Relaxed structures: Ta2Sn3Te10

Biaxial strain was applied to Ta2Sn3Te10 in the (0001) plane. Positive strain is tensile. The atoms and the rest of the lattice relaxed, so that the only stress is the imposed one.

Ta2Sn3Te10 (P-3m1), +1% biaxial strain in the (0001) plane, relaxed in r2SCAN+D3(BJ) (VASP):
{"group": "P-3m1", "cell": {"a": 4.0, "c": 33.412}, "sites": [["Sn", "1b", 0, 0, 0.5], ["Sn", "2c", 0, 0, 0.1022], ["Ta", "2c", 0, 0, 0.3016], ["Te", "2d", "1/3", "2/3", 0.1558], ["Te", "2d", "1/3", "2/3", 0.3516], ["Te", "2d", "1/3", "2/3", 0.5533], ["Te", "2d", "1/3", "2/3", 0.7483], ["Te", "2d", "1/3", "2/3", 0.9514]]}

Ta2Sn3Te10 (P-3m1), +1% biaxial strain in the (0001) plane, relaxed in rev-vdW-DF2 (VASP):
{"group": "P-3m1", "cell": {"a": 3.961, "c": 33.287}, "sites": [["Sn", "1b", 0, 0, 0.5], ["Sn", "2c", 0, 0, 0.0994], ["Ta", "2c", 0, 0, 0.2994], ["Te", "2d", "1/3", "2/3", 0.1558], ["Te", "2d", "1/3", "2/3", 0.3507], ["Te", "2d", "1/3", "2/3", 0.5558], ["Te", "2d", "1/3", "2/3", 0.7518], ["Te", "2d", "1/3", "2/3", 0.9584]]}

Ta2Sn3Te10 (P-3m1), +2% biaxial strain in the (0001) plane, relaxed in r2SCAN+D3(BJ) (VASP):
{"group": "P-3m1", "cell": {"a": 4.04, "c": 33.135}, "sites": [["Sn", "1b", 0, 0, 0.5], ["Sn", "2c", 0, 0, 0.1022], ["Ta", "2c", 0, 0, 0.3017], ["Te", "2d", "1/3", "2/3", 0.1559], ["Te", "2d", "1/3", "2/3", 0.3515], ["Te", "2d", "1/3", "2/3", 0.5534], ["Te", "2d", "1/3", "2/3", 0.7481], ["Te", "2d", "1/3", "2/3", 0.9513]]}

Ta2Sn3Te10 (P-3m1), +2% biaxial strain in the (0001) plane, relaxed in rev-vdW-DF2 (VASP):
{"group": "P-3m1", "cell": {"a": 4.0, "c": 32.774}, "sites": [["Sn", "1b", 0, 0, 0.5], ["Sn", "2c", 0, 0, 0.0995], ["Ta", "2c", 0, 0, 0.2999], ["Te", "2d", "1/3", "2/3", 0.156], ["Te", "2d", "1/3", "2/3", 0.3514], ["Te", "2d", "1/3", "2/3", 0.5559], ["Te", "2d", "1/3", "2/3", 0.7515], ["Te", "2d", "1/3", "2/3", 0.9588]]}

Ta2Sn3Te10 (P-3m1), +3% biaxial strain in the (0001) plane, relaxed in r2SCAN+D3(BJ) (VASP):
{"group": "P-3m1", "cell": {"a": 4.079, "c": 32.784}, "sites": [["Sn", "1b", 0, 0, 0.5], ["Sn", "2c", 0, 0, 0.1021], ["Ta", "2c", 0, 0, 0.3013], ["Te", "2d", "1/3", "2/3", 0.1559], ["Te", "2d", "1/3", "2/3", 0.3511], ["Te", "2d", "1/3", "2/3", 0.5536], ["Te", "2d", "1/3", "2/3", 0.7484], ["Te", "2d", "1/3", "2/3", 0.9516]]}

Ta2Sn3Te10 (P-3m1), +3% biaxial strain in the (0001) plane, relaxed in rev-vdW-DF2 (VASP):
{"group": "P-3m1", "cell": {"a": 4.039, "c": 32.412}, "sites": [["Sn", "1b", 0, 0, 0.5], ["Sn", "2c", 0, 0, 0.0997], ["Ta", "2c", 0, 0, 0.3004], ["Te", "2d", "1/3", "2/3", 0.1562], ["Te", "2d", "1/3", "2/3", 0.3518], ["Te", "2d", "1/3", "2/3", 0.556], ["Te", "2d", "1/3", "2/3", 0.751], ["Te", "2d", "1/3", "2/3", 0.9586]]}

Ta2Sn3Te10 (P-3m1), +3% biaxial strain in the (0001) plane, other dimensions held, relaxed in r2SCAN+D3(BJ) (VASP):
{"group": "P-3m1", "cell": {"a": 4.079, "c": 33.671}, "sites": [["Sn", "1b", 0, 0, 0.5], ["Sn", "2c", 0, 0, 0.1024], ["Ta", "2c", 0, 0, 0.3017], ["Te", "2d", "1/3", "2/3", 0.155], ["Te", "2d", "1/3", "2/3", 0.3504], ["Te", "2d", "1/3", "2/3", 0.5523], ["Te", "2d", "1/3", "2/3", 0.7469], ["Te", "2d", "1/3", "2/3", 0.95]]}

Ta2Sn3Te10 (P-3m1), +3% biaxial strain in the (0001) plane, other dimensions held, relaxed in rev-vdW-DF2 (VASP):
{"group": "P-3m1", "cell": {"a": 4.039, "c": 33.662}, "sites": [["Sn", "1b", 0, 0, 0.5], ["Sn", "2c", 0, 0, 0.1], ["Ta", "2c", 0, 0, 0.3001], ["Te", "2d", "1/3", "2/3", 0.1546], ["Te", "2d", "1/3", "2/3", 0.3499], ["Te", "2d", "1/3", "2/3", 0.5543], ["Te", "2d", "1/3", "2/3", 0.7497], ["Te", "2d", "1/3", "2/3", 0.9553]]}
